Relaxed structures: La2Ti2O7

In La2Ti2O7, one La atom in 8 (12-fold site) was replaced by Ca, Y or Zr. All runs used one cell of 44 atoms, in which the atoms and the lattice relaxed.

Y substituting for La (12-fold site) in La2Ti2O7 (Cmc21), 1 in 8, relaxed in PBEsol:
44
Lattice="3.8563 0.0117 5.5281 3.8564 -0.0141 -5.5282 1.9242 12.711 0.0294" pbc="T T T"
Ti 3.757 4.044 -4.226
Ti 5.852 11.215 -4.239
O 5.815 7.481 -3.192
O 3.709 5.516 -3.073
O 3.553 0.364 -2.863
O 5.794 10.347 -2.521
O 4.296 2.991 -2.422
La 5.79 5.098 -1.906
Ti 5.773 8.534 -1.735
O 3.855 8.738 -1.565
La 1.918 4.722 -1.484
La 3.867 11.323 -1.488
Ti 3.835 1.555 -1.412
O 7.71 8.81 -1.344
La 7.705 11.268 -1.333
O 5.788 1.006 -1.185
O 1.93 1.903 -1.208
O 1.913 7.027 -0.574
O 5.787 7.143 -0.519
O 4.016 5.109 -0.216
O 7.543 5.092 -0.193
O 2.185 12.52 -0.127
O 5.516 12.561 -0.101
O 2.134 9.835 0.204
O 5.573 9.915 0.152
O 3.984 2.331 0.409
O 7.598 2.307 0.418
La 3.853 7.437 0.803
La 7.695 7.372 0.864
O 1.935 4.027 1.127
Y 5.781 1.229 1.181
O 7.712 11.494 1.223
Ti 3.933 4.09 1.281
Ti 5.713 11.246 1.309
La 1.94 1.43 1.372
O 5.786 3.598 1.771
O 3.85 11.665 1.758
O 5.74 7.779 2.21
O 4.007 5.536 2.444
O 4.158 0.397 2.649
O 5.774 10.406 3.046
O 3.426 3.013 3.122
Ti 5.778 8.533 3.793
Ti 3.882 1.571 4.112
